Orthorhombic K2Zn3P2I2 from first principles

This crystal was modelled from K2Zn3P2Br2 (Ima2; itself made from K2Zn3Se4 by substitution) by replacing Br by I.

Method
The geometry is from PBE (Quantum ESPRESSO, 45 Ry cutoff) under symmetry constraints. Single-point runs followed with the hybrid PBE0@PBE (GPAW) and mBJ (VASP).

Computing times, on virtual CPUs of a shared server
Method | k-points | One run
PBE (Quantum ESPRESSO) | 4×4×4 | 5.4 min on 16 CPUs
mBJ (VASP) | 4×4×4 | not given
PBE0@PBE (GPAW) | 2×2×2 | not given
One run is the wall time to compute the 18-atom cell from scratch, at fixed geometry with those k-points, plus any analysis of its bands, orbitals and charges, which differs between methods.

The PBE0@PBE k-mesh misses a band edge, which was reached by a step of 0.19 eV along the PBE bands. Spin-orbit coupling is left out of the properties listed below, though the crystal holds I. The formation energy's elemental references include the I2 molecule and orthorhombic P.

Properties
Band gap (eV): PBE gives 2.29, PBE0@PBE gives 3.78, mBJ gives 3.25
Formation energy (eV/atom): PBE gives −0.651
Volume per atom (Å³): PBE gives 30.29

In PBE the gap is indirect.

Stability
The machine-learned potential PET-OMAD-S relaxes the crystal into a higher symmetry, or very nearly so.

Structure
The crystal is orthorhombic (Ima2). Its primitive cell in extended XYZ format, in Å:
18
Lattice="-3.1847 7.3516 5.8222 -3.1847 -7.3516 -5.8222 3.1847 -7.3516 5.8222" pbc="T T T"
P 0.207 -1.615 10.097
P -2.978 -5.736 -4.275
P -2.978 1.615 4.275
P 0.207 -8.967 1.547
K -3.046 -3.676 4.506
K 0.027 -3.676 7.346
K -3.158 -3.676 -1.524
K 0.139 -3.676 1.317
Zn -2.888 0 5.822
Zn -6.072 0 0
Zn -4.665 0.624 3.028
Zn -1.481 -7.976 2.795
Zn -1.481 0.624 2.795
Zn -1.481 -0.624 8.85
I -2.939 -1.577 1.492
I 0.246 -5.775 4.33
I -2.939 -5.775 1.492
I 0.246 -1.577 4.33